Relaxed structures: YZn2Ga2

Superlattices of YZn2Ga2 and YZn2Al2 were built with (110) interfaces. Each has n planes of Ga and then n of Al, and n was varied. Each stands free: its atoms and lattice relaxed, so the two kinds of layer share one in-plane lattice. The two pure crystals are given unstrained, in the same structure.

YZn2Ga2 (P4/nmm), relaxed in r2SCAN (VASP):
{"group": "P4/nmm", "origin": 2, "cell": {"a": 4.085, "c": 10.726}, "sites": [["Ga", "2b", 0.25, 0.75, 0.5], ["Ga", "2c", 0.25, 0.25, 0.1377], ["Y", "2c", 0.25, 0.25, 0.7512], ["Zn", "2a", 0.25, 0.75, 0], ["Zn", "2c", 0.25, 0.25, 0.3602]]}

YZn2AlGa (P4/nmm), 1 + 1 superlattice, relaxed in PBEsol (VASP):
{"group": "P4/nmm", "origin": 2, "cell": {"a": 4.056, "c": 10.737}, "sites": [["Al", "2b", 0.25, 0.75, 0.5], ["Ga", "2c", 0.25, 0.25, 0.8632], ["Y", "2c", 0.25, 0.25, 0.2451], ["Zn", "2a", 0.25, 0.75, 0], ["Zn", "2c", 0.25, 0.25, 0.6423]]}

YZn2AlGa (Pma2), 2 + 2 superlattice, relaxed in PBEsol (VASP):
{"group": "Pma2", "cell": {"a": 5.745, "b": 10.75, "c": 5.739}, "sites": [["Al", "2b", 0, 0.5, 0.9985], ["Al", "2c", 0.25, 0.8655, 0.7499], ["Ga", "2b", 0, 0.5, 0.5008], ["Ga", "2c", 0.25, 0.1399, 0.2507], ["Y", "2c", 0.25, 0.2484, 0.7494], ["Y", "2c", 0.25, 0.7517, 0.2507], ["Zn", "2a", 0, 0, 0.0066], ["Zn", "2a", 0, 0, 0.4938], ["Zn", "2c", 0.25, 0.3602, 0.2503], ["Zn", "2c", 0.25, 0.6426, 0.7493]]}

YZn2Al2 (P4/nmm), relaxed in PBEsol (VASP):
{"group": "P4/nmm", "origin": 2, "cell": {"a": 4.102, "c": 10.661}, "sites": [["Al", "2b", 0.25, 0.75, 0.5], ["Al", "2c", 0.25, 0.25, 0.135], ["Y", "2c", 0.25, 0.25, 0.7523], ["Zn", "2a", 0.25, 0.75, 0], ["Zn", "2c", 0.25, 0.25, 0.3595]]}
